Computed properties of Ge3Si2C (Imm2)

The starting structure is that of Si (Fd-3m), with 1/2 of the Si replaced by Ge and 1/6 of the Si replaced by C in one ordered arrangement.

How was it computed?
Structure relaxed by LDA in a DFT program. Relaxed separately: the machine-learned potential PET-MAD-S 1.6 and r2SCAN.

Computing times, on virtual CPUs of a shared Intel Xeon (Granite Rapids) server
Method | k-points | One run
LDA | 10×10×10 | 1.7 min on 1 CPU
r2SCAN | 10×10×10 | 2 min on 2 CPUs
PET-MAD-S 1.6 | n/a | under 1 s on 1 CPU
One run is the wall time to compute the 6-atom cell from scratch, at fixed geometry with those k-points, plus any analysis of its bands, orbitals and charges, which differs between methods.

The density of states is a broadened average over interpolated bands, and can be 20% or more from the value at the Fermi level itself. The formation energy's elemental references include diamond-cubic C.

Where are the atoms?
The crystal is orthorhombic (Imm2). Its primitive cell in JSON:
{"lattice_angstrom": [[-3.6473, 0.0, 0.0], [0.0, 0.0, -5.1589], [1.8236, -5.4557, -2.5794]], "species": ["C", "Si", "Si", "Ge", "Ge", "Ge"], "fractional": [[0.0, 0.2651, 0.0], [0.1425, 0.3252, 0.2851], [0.8575, 0.6102, 0.7149], [0.6671, 0.5795, 0.3341], [0.3329, 0.9136, 0.6659], [0.5, 0.0564, 0.0]]}

What does the calculation predict?
Property | Method and value
Formation energy (eV/atom) | LDA gives 0.191, PET-MAD-S 1.6 gives 0.197, r2SCAN gives 0.187
Volume per atom (Å³) | LDA gives 17.11, PET-MAD-S 1.6 gives 17.60, r2SCAN gives 17.61
Bulk modulus (GPa) | LDA gives 104, PET-MAD-S 1.6 gives 98
Density of states at E_F (states/eV per atom) | LDA gives 0.06, r2SCAN gives 0.03

It has no band gap in LDA, and the states at the Fermi level are mainly Ge p and Si p.

What is known of its stability?
At 0 K, LDA finds no imaginary vibration at the zone centre. In LDA it is unstable against its elements.